Tetragonal KMg4P3 from first principles

This crystal was derived from KMg4Sb3 (P4/mmm) by replacing Sb by P.

Structure relaxed by PBEsol in the program VASP. Relaxed separately: r2SCAN (VASP).

Computing times, on virtual CPUs of a shared AMD EPYC server
Method | k-points | One run
PBEsol (VASP) | 5×5×2 | 29 s on 1 CPU
r2SCAN (VASP) | 5×5×2 | 90 s on 1 CPU
MGGAC (VASP) | 5×5×2 | 94 s on 1 CPU
HSE06 (VASP) | 3×3×1 | 59 s on 1 CPU
One run is the wall time to compute the 8-atom cell from scratch, at fixed geometry with those k-points, plus any analysis of its bands, orbitals and charges, which differs between methods.

The formation energy's elemental references include orthorhombic P. For the thermal conductivity, force constants were fitted to randomly displaced supercells, with k-meshes of their own, for the phonons' Boltzmann equation with three-phonon, four-phonon and isotope scattering. The crystal is perfect, ordered and at its 0 K volume, and conduction and scattering by electrons are left out. With r2SCAN or PBEsol, half of about 90 measured crystals came within a fifth and nine in ten within a factor of 2, not counting the softest and most anharmonic, for which no value is given. Heat that tunnels between modes is added, by Wigner's formula. Where no program gave Born charges under r2SCAN, PBEsol's were used, which in eleven tests changed a value by up to 4%. Where vibrations are sensitive to thermal motion, as here, PBEsol has typically come out a sixth too low.

data_KMg4P3
_symmetry_space_group_name_H-M 'P4/mmm'
_symmetry_Int_Tables_number 123
_cell_length_a 4.32
_cell_length_b 4.32
_cell_length_c 10.001
_cell_angle_alpha 90
_cell_angle_beta 90
_cell_angle_gamma 90
loop_
_atom_site_label
_atom_site_fract_x
_atom_site_fract_y
_atom_site_fract_z
Mg1 0 0.5 0.3374
K1 0 0 0
P1 0 0 0.5
P2 0.5 0.5 0.2081

At 0 K, PBEsol finds almost no stiffness against one strain, though local-orbital AM05 in the program SIESTA finds no imaginary vibration at the zone centre.

Property | PBEsol | r2SCAN
Band gap (eV) | 1.11 | 1.58
Formation energy (eV/atom) | −0.621 | −0.776
Volume per atom (Å³) | 23.33 | 23.66
Mean lattice thermal conductivity at 300 K (W/(m K)) | n/a | 1.93

In PBEsol the gap is indirect; the valence edge is mainly P p; the conduction edge is mainly Mg p and P s.